Mg3BeSe4 (P-43m)

Mg3BeSe4 was derived from MgSe (F-43m) by replacing 25% of the Mg by Be in an ordered pattern.

The geometry is from r2SCAN (VASP, 450 eV cutoff) under symmetry constraints. Single-point runs followed with G0W0@r2SCAN (VASP).

Computing times, on virtual CPUs of a shared Intel Xeon server
Method | k-points | One run
r2SCAN (VASP) | 5×5×5 | 56 s on 1 CPU
HSE06 (VASP) | 3×3×3 | 64 s on 1 CPU
G0W0@r2SCAN (VASP) | 3×3×3 | 6.1 min on 16 CPUs
evGW0@PBEsol (VASP) | 2×2×2 | 5.6 min on 6 CPUs
One run is the wall time to compute the 8-atom cell from scratch, at fixed geometry with those k-points, plus any analysis of its bands, orbitals and charges, which differs between methods.

The G0W0@r2SCAN gap is rough, as its basis and k-mesh aren't fully converged. For the thermal conductivity, force constants were fitted to randomly displaced supercells, with k-meshes of their own, for the phonons' Boltzmann equation with three-phonon, four-phonon and isotope scattering. The crystal is perfect, ordered and at its 0 K volume, and conduction and scattering by electrons are left out. With r2SCAN or PBEsol, half of about 90 measured crystals came within a fifth and nine in ten within a factor of 2, not counting the softest and most anharmonic, for which no value is given. Where no program gave Born charges under r2SCAN, PBEsol's were used, which in eleven tests changed a value by up to 4%. A random alloy can conduct several times less than an ordered one, and tens of times less if its masses differ widely. A learned potential lacks long-range dipole forces, and is typically 10 to 25% from DFT.

data_Mg3BeSe4
_symmetry_space_group_name_H-M 'P-43m'
_symmetry_Int_Tables_number 215
_cell_length_a 5.747
_cell_length_b 5.747
_cell_length_c 5.747
_cell_angle_alpha 90
_cell_angle_beta 90
_cell_angle_gamma 90
loop_
_atom_site_label
_atom_site_fract_x
_atom_site_fract_y
_atom_site_fract_z
Be1 0 0 0
Mg1 0 0.5 0.5
Se1 0.2303 0.2303 0.7697

At 0 K, r2SCAN finds no imaginary vibration at the zone centre. Its r2SCAN energy of mixing from MgSe and BeSe in the F-43m structure is +46 meV/atom.

Method | Band gap (eV) | Formation energy (eV/atom) | Volume per atom (Å³) | Mean lattice thermal conductivity at 300 K (W/(m K))
r2SCAN | 3.38 | −1.291 | 23.73 | 20.9
G0W0@r2SCAN | 4.45 | n/a | n/a | n/a

In r2SCAN the gap is direct in this ordered cell; the valence edge is mainly Se p; the conduction edge is mainly Se s and Mg s. The self-consistent evGW0@PBEsol in the program VASP gives a band gap of 4.16 eV. The machine-learned potential PET-OMAD-S disagrees on the mean lattice thermal conductivity at 300 K, giving 14.3 W/(m K).